Cubic Zn3GaN from first principles

The starting structure is that of Mn3IrN (Pm-3m), with Ir replaced by Ga and Mn replaced by Zn.

Our DFT code relaxed the cell in PBEsol, with our DFT code's soft PAW datasets, plane waves to 420 eV, Gaussian smearing of 0.1 eV. A copy was also relaxed with the machine-learned potential PET-OMAD-S.

Computing times, on virtual CPUs of a shared Intel Xeon (Granite Rapids) server
Method | k-points | One run
PBEsol (our DFT code) | 10×10×10 | 25 s on 1 CPU
r2SCAN+SOC (our DFT code) | 10×10×10 | 1.9 min on 2 CPUs
PET-OMAD-S | n/a | under 1 s on 1 CPU
One run is the wall time to compute the 5-atom cell from scratch, at fixed geometry with those k-points, plus any analysis of its bands, orbitals and charges, which differs between methods.

A machine-learned potential finds that this structure, once disturbed, distorts and gains at least 196 meV per atom. The density of states is a broadened average over interpolated bands, and can be 20% or more from the value at the Fermi level itself. PBEsol: This metal's shear constants change too much with the k-mesh or smearing to give.

data_Zn3GaN
_symmetry_space_group_name_H-M 'Pm-3m'
_symmetry_Int_Tables_number 221
_cell_length_a 4.123
_cell_length_b 4.123
_cell_length_c 4.123
_cell_angle_alpha 90
_cell_angle_beta 90
_cell_angle_gamma 90
loop_
_atom_site_label
_atom_site_fract_x
_atom_site_fract_y
_atom_site_fract_z
N1 0.5 0.5 0.5
Zn1 0 0.5 0.5
Ga1 0 0 0

Property | PBEsol | PET-OMAD-S
Formation energy (eV/atom) | 0.353 | 0.332
Volume per atom (Å³) | 14.02 | 14.02
Bulk modulus (GPa) | n/a | 98
Density of states at E_F (states/eV per atom) | 0.48 | n/a
Highest phonon at Γ (cm⁻¹) | 398 | 397

It has no band gap in PBEsol.

At 0 K, PBEsol finds it unstable, with imaginary vibration at the zone centre (down to 96i cm⁻¹), though local-orbital AM05 in the program SIESTA finds no imaginary vibration at the zone centre. In PBEsol it is unstable against its elements.